Relaxed structures: Ba2NH

In Ba2NH, one N atom in 9 was replaced by C, S or As. All runs used one cell of 36 atoms, in which the atoms and the lattice relaxed.

Ba2NH (P-3m1), relaxed in r2SCAN (VASP):
{"group": "P-3m1", "cell": {"a": 3.913, "c": 6.935}, "sites": [["Ba", "2d", "1/3", "2/3", 0.7796], ["H", "1b", 0, 0, 0.5], ["N", "1a", 0, 0, 0]]}

Ba2NH (P-3m1), relaxed in SG4 (VASP):
{"group": "P-3m1", "cell": {"a": 3.856, "c": 6.764}, "sites": [["Ba", "2d", "1/3", "2/3", 0.7758], ["H", "1b", 0, 0, 0.5], ["N", "1a", 0, 0, 0]]}

C substituting for N in Ba2NH (P-3m1), 1 in 9, spin-polarized, relaxed in PBEsol (VASP):
{"group": "R-3m", "cell": {"a": 11.616, "c": 20.327}, "sites": [["Ba", "18h", 0.1051, 0.5525, 0.5901], ["Ba", "18h", 0.1109, 0.5555, 0.9254], ["Ba", "18h", 0.111, 0.5555, 0.2588], ["C", "3a", 0, 0, 0], ["H", "3b", 0, 0, 0.5], ["H", "6c", 0, 0, 0.167], ["H", "18g", 0, 0.3319, 0.5], ["N", "6c", 0, 0, 0.3335], ["N", "18f", 0, 0.3341, 0]]}

S substituting for N in Ba2NH (P-3m1), 1 in 9, spin-polarized, relaxed in r2SCAN (VASP):
{"group": "R-3m", "cell": {"a": 11.868, "c": 21.01}, "sites": [["Ba", "18h", 0.0897, 0.5448, 0.5899], ["Ba", "18h", 0.1107, 0.5554, 0.2597], ["Ba", "18h", 0.1109, 0.2218, 0.2616], ["H", "3b", 0, 0, 0.5], ["H", "6c", 0, 0, 0.166], ["H", "18g", 0, 0.3332, 0.5], ["N", "6c", 0, 0, 0.3338], ["N", "18f", 0, 0.3355, 0], ["S", "3a", 0, 0, 0]]}

S substituting for N in Ba2NH (P-3m1), 1 in 9, spin-polarized, relaxed in PBEsol (VASP):
{"group": "R-3m", "cell": {"a": 11.696, "c": 20.536}, "sites": [["Ba", "18h", 0.0903, 0.5451, 0.5887], ["Ba", "18h", 0.1107, 0.5554, 0.2586], ["Ba", "18h", 0.1109, 0.2219, 0.2604], ["H", "3b", 0, 0, 0.5], ["H", "6c", 0, 0, 0.1652], ["H", "18g", 0, 0.3322, 0.5], ["N", "6c", 0, 0, 0.3336], ["N", "18f", 0, 0.3353, 0], ["S", "3a", 0, 0, 0]]}

As substituting for N in Ba2NH (P-3m1), 1 in 9, relaxed in r2SCAN (VASP):
{"group": "R-3m", "cell": {"a": 11.951, "c": 21.017}, "sites": [["As", "3a", 0, 0, 0], ["Ba", "18h", 0.0854, 0.5427, 0.5893], ["Ba", "18h", 0.1108, 0.5554, 0.9286], ["Ba", "18h", 0.111, 0.5555, 0.26], ["H", "3b", 0, 0, 0.5], ["H", "6c", 0, 0, 0.1705], ["H", "18g", 0, 0.329, 0.5], ["N", "6c", 0, 0, 0.3353], ["N", "18f", 0, 0.3389, 0]]}

As substituting for N in Ba2NH (P-3m1), 1 in 9, relaxed in PBEsol (VASP):
{"group": "R-3m", "cell": {"a": 11.78, "c": 20.516}, "sites": [["As", "3a", 0, 0, 0], ["Ba", "18h", 0.0857, 0.5429, 0.5877], ["Ba", "18h", 0.1105, 0.5553, 0.927], ["Ba", "18h", 0.111, 0.5555, 0.259], ["H", "3b", 0, 0, 0.5], ["H", "6c", 0, 0, 0.1689], ["H", "18g", 0, 0.328, 0.5], ["N", "6c", 0, 0, 0.3345], ["N", "18f", 0, 0.3384, 0]]}

As substituting for N in Ba2NH (P-3m1), 1 in 9, relaxed in SG4 (VASP):
{"group": "R-3m", "cell": {"a": 11.771, "c": 20.505}, "sites": [["As", "3a", 0, 0, 0], ["Ba", "18h", 0.0858, 0.5429, 0.5877], ["Ba", "18h", 0.1104, 0.5552, 0.927], ["Ba", "18h", 0.111, 0.5555, 0.2592], ["H", "3b", 0, 0, 0.5], ["H", "6c", 0, 0, 0.1686], ["H", "18g", 0, 0.3281, 0.5], ["N", "6c", 0, 0, 0.3343], ["N", "18f", 0, 0.3385, 0]]}
